CuAuSn6Bi2 (C2)

CuAuSn6Bi2 was modelled from NiAuSn6Bi2 (C2; itself made from AuSn4 by substitution) by replacing Ni by Cu.

How was it computed?
We optimised the atoms and lattice with plane-wave PBEsol, keeping the symmetry. For comparison we relaxed it with the machine-learned potential MACE-MPA-0 and r2SCAN+rVV10.

Computing times, on virtual CPUs of a shared Intel Xeon (Granite Rapids) server
Method | k-points | One run
PBEsol | 6×6×5 | 3.8 min on 2 CPUs
r2SCAN+rVV10 | 6×6×5 | 1.9 min on 4 CPUs
MACE-MPA-0 | n/a | under 1 s on 1 CPU
One run is the wall time to compute the 10-atom cell from scratch, at fixed geometry with those k-points, plus any analysis of its bands, orbitals and charges, which differs between methods.

The density of states is a broadened average over interpolated bands, and can be 20% or more from the value at the Fermi level itself.

What does the calculation predict?
Property | Method and value
Formation energy (eV/atom) | PBEsol gives −0.032, MACE-MPA-0 gives −0.004, r2SCAN+rVV10 gives 0.073
Volume per atom (Å³) | PBEsol gives 25.18, MACE-MPA-0 gives 26.59, r2SCAN+rVV10 gives 25.41
Bulk modulus (GPa) | MACE-MPA-0 gives 46
Density of states at E_F (states/eV per atom) | PBEsol gives 0.47, r2SCAN+rVV10 gives 0.44

It has no band gap in PBEsol.

What is known of its stability?
At 0 K, MACE-MPA-0 finds no imaginary vibration in a supercell of 80 atoms.

Where are the atoms?
data_CuAuSn6Bi2
_symmetry_space_group_name_H-M 'C2'
_symmetry_Int_Tables_number 5
_cell_length_a 6.505
_cell_length_b 11.935
_cell_length_c 6.486
_cell_angle_alpha 90
_cell_angle_beta 90.11
_cell_angle_gamma 90
loop_
_atom_site_label
_atom_site_fract_x
_atom_site_fract_y
_atom_site_fract_z
Cu1 0 0.9951 0
Sn1 0.3253 0.11 0.154
Sn2 0.157 0.1265 0.6763
Sn3 0.1653 0.8662 0.3241
Au1 0 0.5047 0.5
Bi1 0.1825 0.3572 0.171